Relaxed structures: InGaS2

Biaxial strain was applied to InGaS2 in the (0001) plane. Positive strain is tensile. Indices refer to the conventional cell of the ordered crystal (R3m). The atoms and the rest of the lattice relaxed, so that the only stress is the imposed one.

InGaS2 (R3m), -2% biaxial strain in the (0001) plane, relaxed in PBE+D3(BJ) (VASP):
{"group": "R3m", "cell": {"a": 3.648, "c": 23.905}, "sites": [["Ga", "3a", 0, 0, 0.1137], ["In", "3a", 0, 0, 0.004], ["S", "3a", 0, 0, 0.6153], ["S", "3a", 0, 0, 0.8247]]}

InGaS2 (R3m), -1% biaxial strain in the (0001) plane, relaxed in PBE+D3(BJ) (VASP):
{"group": "R3m", "cell": {"a": 3.686, "c": 23.766}, "sites": [["Ga", "3a", 0, 0, 0.886], ["In", "3a", 0, 0, 0.9964], ["S", "3a", 0, 0, 0.1755], ["S", "3a", 0, 0, 0.3845]]}

InGaS2 (R3m), +1% biaxial strain in the (0001) plane, relaxed in PBE+D3(BJ) (VASP):
{"group": "R3m", "cell": {"a": 3.76, "c": 23.47}, "sites": [["Ga", "3a", 0, 0, 0.1147], ["In", "3a", 0, 0, 0.0028], ["S", "3a", 0, 0, 0.6159], ["S", "3a", 0, 0, 0.8244]]}

InGaS2 (R3m), +2% biaxial strain in the (0001) plane, relaxed in PBE+D3(BJ) (VASP):
{"group": "R3m", "cell": {"a": 3.797, "c": 23.312}, "sites": [["Ga", "3a", 0, 0, 0.8849], ["In", "3a", 0, 0, 0.9977], ["S", "3a", 0, 0, 0.1757], ["S", "3a", 0, 0, 0.3839]]}

InGaS2 (R3m), +2% biaxial strain in the (0001) plane, other dimensions held, relaxed in PBE+D3(BJ) (VASP):
{"group": "R3m", "cell": {"a": 3.797, "c": 23.631}, "sites": [["Ga", "3a", 0, 0, 0.8856], ["In", "3a", 0, 0, 0.9971], ["S", "3a", 0, 0, 0.1768], ["S", "3a", 0, 0, 0.3828]]}
